Relaxed structures: Ti2TaNbCo8

Hydrostatic pressure was applied to Ti2TaNbCo8. The atoms and the lattice relaxed at each pressure.

Ti2TaNbCo8 (R3m), relaxed in PBE (VASP):
{"group": "R3m", "cell": {"a": 4.72, "c": 23.119}, "sites": [["Co", "3a", 0, 0, 0.1874], ["Co", "3a", 0, 0, 0.6874], ["Co", "9b", 0.0028, 0.5014, 0.9376], ["Co", "9b", 0.1684, 0.3367, 0.7707], ["Nb", "3a", 0, 0, 0.3793], ["Ta", "3a", 0, 0, 0.996], ["Ti", "3a", 0, 0, 0.5048], ["Ti", "3a", 0, 0, 0.8702]]}

Ti2TaNbCo8 (R3m), relaxed in r2SCAN (GPAW):
{"group": "R3m", "cell": {"a": 4.696, "c": 22.997}, "sites": [["Co", "3a", 0, 0, 0.1874], ["Co", "3a", 0, 0, 0.6874], ["Co", "9b", 0.0033, 0.5016, 0.9376], ["Co", "9b", 0.1686, 0.3371, 0.7707], ["Nb", "3a", 0, 0, 0.3796], ["Ta", "3a", 0, 0, 0.9957], ["Ti", "3a", 0, 0, 0.5052], ["Ti", "3a", 0, 0, 0.8698]]}

Ti2TaNbCo8 (R3m), at 2.5 GPa, relaxed in PBEsol (GPAW):
{"group": "R3m", "cell": {"a": 4.659, "c": 22.816}, "sites": [["Co", "3a", 0, 0, 0.1874], ["Co", "3a", 0, 0, 0.6874], ["Co", "9b", 0.0024, 0.5012, 0.9375], ["Co", "9b", 0.1681, 0.3363, 0.7707], ["Nb", "3a", 0, 0, 0.379], ["Ta", "3a", 0, 0, 0.9963], ["Ti", "3a", 0, 0, 0.5044], ["Ti", "3a", 0, 0, 0.8706]]}

Ti2TaNbCo8 (R3m), at 2.5 GPa, relaxed in PBE (VASP):
{"group": "R3m", "cell": {"a": 4.703, "c": 23.035}, "sites": [["Co", "3a", 0, 0, 0.1874], ["Co", "3a", 0, 0, 0.6874], ["Co", "9b", 0.0027, 0.5013, 0.9376], ["Co", "9b", 0.1683, 0.3366, 0.7707], ["Nb", "3a", 0, 0, 0.3792], ["Ta", "3a", 0, 0, 0.9961], ["Ti", "3a", 0, 0, 0.5047], ["Ti", "3a", 0, 0, 0.8703]]}

Ti2TaNbCo8 (R3m), at 5 GPa, relaxed in PBEsol (GPAW):
{"group": "R3m", "cell": {"a": 4.645, "c": 22.744}, "sites": [["Co", "3a", 0, 0, 0.1874], ["Co", "3a", 0, 0, 0.6874], ["Co", "9b", 0.0023, 0.5012, 0.9375], ["Co", "9b", 0.1681, 0.3361, 0.7708], ["Nb", "3a", 0, 0, 0.379], ["Ta", "3a", 0, 0, 0.9964], ["Ti", "3a", 0, 0, 0.5043], ["Ti", "3a", 0, 0, 0.8707]]}

Ti2TaNbCo8 (R3m), at 5 GPa, relaxed in PBE (VASP):
{"group": "R3m", "cell": {"a": 4.687, "c": 22.954}, "sites": [["Co", "3a", 0, 0, 0.1874], ["Co", "3a", 0, 0, 0.6874], ["Co", "9b", 0.0025, 0.5013, 0.9375], ["Co", "9b", 0.1682, 0.3364, 0.7708], ["Nb", "3a", 0, 0, 0.3792], ["Ta", "3a", 0, 0, 0.9962], ["Ti", "3a", 0, 0, 0.5045], ["Ti", "3a", 0, 0, 0.8704]]}

Ti2TaNbCo8 (R3m), at 7.5 GPa, relaxed in PBEsol (GPAW):
{"group": "R3m", "cell": {"a": 4.631, "c": 22.675}, "sites": [["Co", "3a", 0, 0, 0.1874], ["Co", "3a", 0, 0, 0.6874], ["Co", "9b", 0.0022, 0.5011, 0.9374], ["Co", "9b", 0.168, 0.336, 0.7708], ["Nb", "3a", 0, 0, 0.3789], ["Ta", "3a", 0, 0, 0.9965], ["Ti", "3a", 0, 0, 0.5042], ["Ti", "3a", 0, 0, 0.8707]]}

Ti2TaNbCo8 (R3m), at 7.5 GPa, relaxed in PBE (VASP):
{"group": "R3m", "cell": {"a": 4.672, "c": 22.877}, "sites": [["Co", "3a", 0, 0, 0.1874], ["Co", "3a", 0, 0, 0.6874], ["Co", "9b", 0.0024, 0.5012, 0.9375], ["Co", "9b", 0.1681, 0.3363, 0.7708], ["Nb", "3a", 0, 0, 0.3791], ["Ta", "3a", 0, 0, 0.9962], ["Ti", "3a", 0, 0, 0.5044], ["Ti", "3a", 0, 0, 0.8705]]}

Ti2TaNbCo8 (R3m), at 7.5 GPa, relaxed in r2SCAN (GPAW):
{"group": "R3m", "cell": {"a": 4.651, "c": 22.777}, "sites": [["Co", "3a", 0, 0, 0.3126], ["Co", "3a", 0, 0, 0.8126], ["Co", "9b", 0.0033, 0.5017, 0.5625], ["Co", "9b", 0.1681, 0.3362, 0.3959], ["Nb", "3a", 0, 0, 0.6206], ["Ta", "3a", 0, 0, 0.0041], ["Ti", "3a", 0, 0, 0.1299], ["Ti", "3a", 0, 0, 0.4951]]}
